Relaxed structures: SnSiO4

A uniaxial stress strained SnSiO4 along [010]. Positive strain is tensile. Indices refer to the conventional cell of the ordered crystal (Pc). The atoms and the rest of the lattice relaxed, so that the only stress is the imposed one.

SnSiO4 (Pc), +1% uniaxial strain along [010], relaxed in PBEsol (VASP):
{"group": "Pc", "cell": {"a": 5.228, "b": 5.378, "c": 9.079, "beta": 125.12}, "sites": [["O", "2a", 0.2855, 0.2676, 0.0917], ["O", "2a", 0.5847, 0.2201, 0.9401], ["O", "2a", 0.739, 0.4038, 0.6667], ["O", "2a", 0.8871, 0.1441, 0.3023], ["Si", "2a", 0.626, 0.306, 0.1253], ["Sn", "2a", 0.8777, 0.1938, 0.874]]}

SnSiO4 (Pc), +2% uniaxial strain along [010], relaxed in PBEsol (VASP):
{"group": "Pc", "cell": {"a": 5.224, "b": 5.431, "c": 9.059, "beta": 125.19}, "sites": [["O", "2a", 0.2854, 0.2672, 0.0924], ["O", "2a", 0.5821, 0.2206, 0.9387], ["O", "2a", 0.7436, 0.411, 0.6694], ["O", "2a", 0.886, 0.1373, 0.3005], ["Si", "2a", 0.6263, 0.3027, 0.1258], ["Sn", "2a", 0.8766, 0.1966, 0.8732]]}

SnSiO4 (Pc), +3% uniaxial strain along [010], relaxed in PBEsol (VASP):
{"group": "Pc", "cell": {"a": 5.221, "b": 5.485, "c": 9.042, "beta": 125.24}, "sites": [["O", "2a", 0.2854, 0.2665, 0.093], ["O", "2a", 0.5796, 0.2211, 0.9374], ["O", "2a", 0.7485, 0.4187, 0.6725], ["O", "2a", 0.8845, 0.13, 0.2983], ["Si", "2a", 0.6266, 0.2991, 0.1263], ["Sn", "2a", 0.8754, 0.1999, 0.8725]]}

SnSiO4 (Pc), +3% uniaxial strain along [010], other dimensions held, relaxed in PBEsol (VASP):
{"group": "Pc", "cell": {"a": 5.231, "b": 5.485, "c": 9.097, "beta": 125.06}, "sites": [["O", "2a", 0.2847, 0.2656, 0.0913], ["O", "2a", 0.583, 0.2221, 0.9391], ["O", "2a", 0.7488, 0.4202, 0.674], ["O", "2a", 0.8811, 0.1278, 0.2967], ["Si", "2a", 0.6266, 0.2978, 0.1262], ["Sn", "2a", 0.8758, 0.2015, 0.8727]]}
